Computed properties of AgZnPS3O (P1)

AgZnPS3O was modelled from AgZnPO4 (I-4) by replacing 75% of the O by S in an ordered pattern.

Structure relaxed by PBEsol in the program VASP. Relaxed separately: the hybrid HSE06 (VASP) and the machine-learned potential SevenNet-l3i5.

Computing times, on virtual CPUs of a shared Intel Xeon server
Method | k-points | One run
PBEsol (VASP) | 6×6×6 | not given
r2SCAN (GPAW) | 6×6×6 | 16 min on 8 CPUs
LMBJ (VASP) | 6×6×6 | not given
sX-LDA (VASP) | 4×4×4 | not given
HSE06 (VASP) | 3×3×3 | not given
SevenNet-l3i5 | n/a | under 1 s on 1 CPU
One run is the wall time to compute the 7-atom cell from scratch, at fixed geometry with those k-points, plus any analysis of its bands, orbitals and charges, which differs between methods. Semilocal runs correct the energies, forces and stresses of HSE06 (VASP) for a coarse k-mesh, and a single run's time leaves them out.

The formation energy's elemental references include orthorhombic P and the S8 molecule. The HSE06 k-mesh is coarse, which can put its gap about 0.05 eV off.

Property | Method and value
Band gap (eV) | PBEsol gives 2.14, HSE06 gives 3.39
Formation energy (eV/atom) | PBEsol gives −0.688, HSE06 gives −0.776, SevenNet-l3i5 gives −0.677
Volume per atom (Å³) | PBEsol gives 19.70, HSE06 gives 20.84, SevenNet-l3i5 gives 21.52
Mean static permittivity | PBEsol gives 8.8
Bulk modulus (GPa) | PBEsol gives 37, SevenNet-l3i5 gives 29

In PBEsol the gap is indirect; the valence edge is mainly S p and Ag d.

At 0 K, PBEsol finds no imaginary vibration at the zone centre. Its PBEsol energy of mixing from AgZnPO4 and AgZnPS4 in the I-4 structure is +19 meV/atom.

{"space_group": "P1 (No. 1)", "abc_angstrom": [5.487, 5.713, 5.759], "angles": [61.83, 62.6, 87.36], "sites": [["S", "1a", 0.835, 0.8932, 0.709], ["O", "1a", 0.6902, 0.251, 0.2376], ["S", "1a", 0.3983, 0.3592, 0.7385], ["S", "1a", 0.0738, 0.5403, 0.328], ["P", "1a", 0.7394, 0.2541, 0.4798], ["Zn", "1a", 0.4971, 0.4815, 0.0184], ["Ag", "1a", 0.0161, 0.9708, 0.9889]]}